YLu2As3 (I4/mmm)

This crystal was derived from YSc2Sb3 (I4/mmm) by replacing Sb by As, then replacing Sc by Lu.

Method
VASP relaxed the cell in r2SCAN, with PBE PAW potentials (As, Y_sv, Lu), a 500 eV cutoff, Gaussian smearing of 0.1 eV. A copy was also relaxed with PBEsol (GPAW) and the machine-learned potential SevenNet-l3i5.

Computing times, on virtual CPUs of a shared Intel Xeon server
Method | k-points | One run
r2SCAN (VASP) | 9×9×9 | not given
r2SCAN (GPAW) | 9×9×9 | 16 min on 8 CPUs
PBEsol (GPAW) | 9×9×9 | 5.2 min on 8 CPUs
MS-B86bl (VASP) | 9×9×9 | not given
HSE06 (VASP) | 8×8×8 | not given
SevenNet-l3i5 | n/a | under 1 s on 1 CPU
One run is the wall time to compute the 6-atom cell from scratch, at fixed geometry with those k-points, plus any analysis of its bands, orbitals and charges, which differs between methods. HSE06 (VASP) takes its exact exchange from every second k-point along each axis.

The density of states is a broadened average over interpolated bands, and can be 20% or more from the value at the Fermi level itself.

Structure
The crystal is tetragonal (I4/mmm). Its primitive cell in extended XYZ format, in Å:
6
Lattice="0 -4.0549 0 -4.0549 0 0 2.0275 -2.0275 -8.5981" pbc="T T T"
Lu -2.027 -2.027 -2.873
Lu 0 -4.055 -5.726
Y 0 0 0
As -2.027 -2.027 0
As -2.027 -2.027 -5.706
As 0 -4.055 -2.892

Properties
Property | Method and value
Formation energy (eV/atom) | r2SCAN gives −1.748, PBEsol gives −1.499, SevenNet-l3i5 gives −1.500
Volume per atom (Å³) | r2SCAN gives 23.56, PBEsol gives 22.68, SevenNet-l3i5 gives 23.83
Bulk modulus (GPa) | SevenNet-l3i5 gives 80
Density of states at E_F (states/eV per atom) | r2SCAN gives 0.08, PBEsol gives 0.11

It has no band gap in r2SCAN, and the states at the Fermi level are mainly As p and Lu d. It has none in HSE06 either.

Stability
At 0 K, SevenNet-l3i5 finds no imaginary vibration in a supercell of 24 atoms.